Relaxed structures: Nb3Mo13

In Nb3Mo13, one Mo atom in 26 (site 3 of 4) was replaced by Ti or Re. All runs used one cell of 32 atoms, in which the atoms and the lattice relaxed.

Ti substituting for Mo (site 3 of 4) in Nb3Mo13 (Pm-3m), 1 in 26, relaxed in r2SCAN:
{"group": "I4/mmm", "cell": {"a": 8.981, "c": 12.709}, "sites": [["Mo", "2b", 0, 0, 0.5], ["Mo", "4c", 0, 0.5, 0], ["Mo", "4e", 0, 0, 0.2493], ["Mo", "8f", 0.25, 0.25, 0.25], ["Mo", "16n", 0, 0.248, 0.3748], ["Mo", "16n", 0, 0.2501, 0.1267], ["Nb", "4d", 0, 0.5, 0.25], ["Nb", "8h", 0.249, 0.249, 0], ["Ti", "2a", 0, 0, 0]]}

Ti substituting for Mo (site 3 of 4) in Nb3Mo13 (Pm-3m), 1 in 26, relaxed in PBEsol:
{"group": "I4/mmm", "cell": {"a": 8.917, "c": 12.62}, "sites": [["Mo", "2b", 0, 0, 0.5], ["Mo", "4c", 0, 0.5, 0], ["Mo", "4e", 0, 0, 0.2493], ["Mo", "8f", 0.25, 0.25, 0.25], ["Mo", "16n", 0, 0.2482, 0.3748], ["Mo", "16n", 0, 0.2499, 0.1265], ["Nb", "4d", 0, 0.5, 0.25], ["Nb", "8h", 0.2491, 0.2491, 0], ["Ti", "2a", 0, 0, 0]]}

Ti substituting for Mo (site 3 of 4) in Nb3Mo13 (Pm-3m), 1 in 26, relaxed in HSE06:
{"group": "I4/mmm", "cell": {"a": 8.934, "c": 12.644}, "sites": [["Mo", "2b", 0, 0, 0.5], ["Mo", "4c", 0, 0.5, 0], ["Mo", "4e", 0, 0, 0.2493], ["Mo", "8f", 0.25, 0.25, 0.25], ["Mo", "16n", 0, 0.2479, 0.3748], ["Mo", "16n", 0, 0.2502, 0.1269], ["Nb", "4d", 0, 0.5, 0.25], ["Nb", "8h", 0.2489, 0.2489, 0], ["Ti", "2a", 0, 0, 0]]}

Re substituting for Mo (site 3 of 4) in Nb3Mo13 (Pm-3m), 1 in 26, relaxed in r2SCAN:
{"group": "I4/mmm", "cell": {"a": 8.973, "c": 12.689}, "sites": [["Mo", "2a", 0, 0, 0], ["Mo", "4c", 0, 0.5, 0], ["Mo", "4e", 0, 0, 0.2504], ["Mo", "8f", 0.25, 0.25, 0.25], ["Mo", "16n", 0, 0.2479, 0.3747], ["Mo", "16n", 0, 0.2491, 0.1258], ["Nb", "4d", 0, 0.5, 0.25], ["Nb", "8h", 0.2496, 0.2496, 0.5], ["Re", "2b", 0, 0, 0.5]]}

Re substituting for Mo (site 3 of 4) in Nb3Mo13 (Pm-3m), 1 in 26, relaxed in PBEsol:
{"group": "I4/mmm", "cell": {"a": 8.912, "c": 12.603}, "sites": [["Mo", "2a", 0, 0, 0], ["Mo", "4c", 0, 0.5, 0], ["Mo", "4e", 0, 0, 0.2504], ["Mo", "8f", 0.25, 0.25, 0.25], ["Mo", "16n", 0, 0.2482, 0.3747], ["Mo", "16n", 0, 0.2492, 0.1258], ["Nb", "4d", 0, 0.5, 0.25], ["Nb", "8h", 0.2496, 0.2496, 0.5], ["Re", "2b", 0, 0, 0.5]]}

Re substituting for Mo (site 3 of 4) in Nb3Mo13 (Pm-3m), 1 in 26, relaxed in HSE06:
{"group": "I4/mmm", "cell": {"a": 8.929, "c": 12.625}, "sites": [["Mo", "2a", 0, 0, 0], ["Mo", "4c", 0, 0.5, 0], ["Mo", "4e", 0, 0, 0.2504], ["Mo", "8f", 0.25, 0.25, 0.25], ["Mo", "16n", 0, 0.2478, 0.3747], ["Mo", "16n", 0, 0.249, 0.1259], ["Nb", "4d", 0, 0.5, 0.25], ["Nb", "8h", 0.2496, 0.2496, 0.5], ["Re", "2b", 0, 0, 0.5]]}
